Relaxed structures: Ba3Sc2Cu2O5S2

One point defect at a time was put into Ba3Sc2Cu2O5S2: O vacancy (site 1 of 2); Sc-on-Cu antisite. The perfect cell has 28 atoms. Its lattice was held, and the atoms relaxed.

Ba3Sc2Cu2O5S2 (I4/mmm), relaxed in r2SCAN+rVV10:
{"group": "I4/mmm", "cell": {"a": 4.127, "c": 26.996}, "sites": [["Ba", "2a", 0, 0, 0], ["Ba", "4e", 0, 0, 0.1466], ["Cu", "4d", 0, 0.5, 0.25], ["O", "2b", 0, 0, 0.5], ["O", "8g", 0, 0.5, 0.0835], ["S", "4e", 0, 0, 0.2972], ["Sc", "4e", 0, 0, 0.4267]]}

A neutral O vacancy (site 1 of 2) in Ba3Sc2Cu2O5S2 (I4/mmm), 28-atom cell, relaxed in r2SCAN:
{"group": "Cmmm", "cell": {"a": 5.85, "b": 27.251, "c": 5.85}, "sites": [["Ba", "2a", 0, 0, 0], ["Ba", "2c", 0, 0.5, 0.5], ["Ba", "4i", 0, 0.1454, 0], ["Ba", "4j", 0, 0.3548, 0.5], ["Cu", "8m", 0.25, 0.25, 0.2517], ["O", "2d", 0, 0, 0.5], ["O", "16r", 0.2489, 0.4184, 0.2489], ["S", "4i", 0, 0.2965, 0], ["S", "4j", 0, 0.2023, 0.5], ["Sc", "4i", 0, 0.4287, 0], ["Sc", "4j", 0, 0.072, 0.5]]}

A neutral O vacancy (site 1 of 2) in Ba3Sc2Cu2O5S2 (I4/mmm), 28-atom cell, relaxed in PBEsol:
{"group": "Cmmm", "cell": {"a": 5.803, "b": 26.824, "c": 5.803}, "sites": [["Ba", "2a", 0, 0, 0], ["Ba", "2c", 0, 0.5, 0.5], ["Ba", "4i", 0, 0.1462, 0], ["Ba", "4j", 0, 0.3541, 0.5], ["Cu", "8m", 0.25, 0.25, 0.2519], ["O", "2d", 0, 0, 0.5], ["O", "16r", 0.2487, 0.4177, 0.2488], ["S", "4i", 0, 0.2964, 0], ["S", "4j", 0, 0.2023, 0.5], ["Sc", "4i", 0, 0.4281, 0], ["Sc", "4j", 0, 0.0729, 0.5]]}

A neutral O vacancy (site 1 of 2) in Ba3Sc2Cu2O5S2 (I4/mmm), 28-atom cell, relaxed in r2SCAN+rVV10:
{"group": "Cmmm", "cell": {"a": 5.837, "b": 26.996, "c": 5.837}, "sites": [["Ba", "2a", 0, 0, 0], ["Ba", "2c", 0, 0.5, 0.5], ["Ba", "4i", 0, 0.1458, 0], ["Ba", "4j", 0, 0.3544, 0.5], ["Cu", "8m", 0.25, 0.25, 0.2519], ["O", "2d", 0, 0, 0.5], ["O", "16r", 0.2488, 0.4182, 0.2488], ["S", "4i", 0, 0.2967, 0], ["S", "4j", 0, 0.202, 0.5], ["Sc", "4i", 0, 0.4286, 0], ["Sc", "4j", 0, 0.0725, 0.5]]}

A neutral Sc-on-Cu antisite in Ba3Sc2Cu2O5S2 (I4/mmm), 28-atom cell, spin-polarized, relaxed in r2SCAN:
{"group": "C222", "cell": {"a": 5.85, "b": 27.251, "c": 5.85}, "sites": [["Ba", "4k", 0.25, 0.25, 0.7492], ["Ba", "8l", 0.25, 0.3942, 0.7496], ["Cu", "2a", 0, 0, 0], ["Cu", "2c", 0, 0.5, 0.5], ["Cu", "2d", 0, 0, 0.5], ["O", "4g", 0, 0.1677, 0], ["O", "4g", 0, 0.333, 0], ["O", "4h", 0, 0.1682, 0.5], ["O", "4h", 0, 0.3316, 0.5], ["O", "4k", 0.25, 0.25, 0.2468], ["S", "8l", 0.2417, 0.0479, 0.2584], ["Sc", "2b", 0, 0.5, 0], ["Sc", "8l", 0.2499, 0.1777, 0.2496]]}

A neutral Sc-on-Cu antisite in Ba3Sc2Cu2O5S2 (I4/mmm), 28-atom cell, spin-polarized, relaxed in PBEsol:
{"group": "C222", "cell": {"a": 5.803, "b": 26.824, "c": 5.803}, "sites": [["Ba", "4k", 0.25, 0.25, 0.7483], ["Ba", "8l", 0.2495, 0.1049, 0.7486], ["Cu", "2a", 0, 0, 0], ["Cu", "2c", 0, 0.5, 0.5], ["Cu", "2d", 0, 0, 0.5], ["O", "4g", 0, 0.1665, 0], ["O", "4g", 0, 0.3345, 0], ["O", "4h", 0, 0.1678, 0.5], ["O", "4h", 0, 0.3321, 0.5], ["O", "4k", 0.25, 0.25, 0.2434], ["S", "8l", 0.2424, 0.0482, 0.2577], ["Sc", "2b", 0, 0.5, 0], ["Sc", "8l", 0.25, 0.1769, 0.2489]]}

A neutral Sc-on-Cu antisite in Ba3Sc2Cu2O5S2 (I4/mmm), 28-atom cell, spin-polarized, relaxed in r2SCAN+rVV10:
{"group": "C222", "cell": {"a": 5.837, "b": 26.996, "c": 5.837}, "sites": [["Ba", "4k", 0.25, 0.25, 0.7494], ["Ba", "8l", 0.25, 0.3946, 0.7497], ["Cu", "2a", 0, 0, 0], ["Cu", "2c", 0, 0.5, 0.5], ["Cu", "2d", 0, 0, 0.5], ["O", "4g", 0, 0.1674, 0], ["O", "4g", 0, 0.3333, 0], ["O", "4h", 0, 0.1678, 0.5], ["O", "4h", 0, 0.332, 0.5], ["O", "4k", 0.25, 0.25, 0.2471], ["S", "8l", 0.2415, 0.0482, 0.2586], ["Sc", "2b", 0, 0.5, 0], ["Sc", "8l", 0.2499, 0.1772, 0.2497]]}
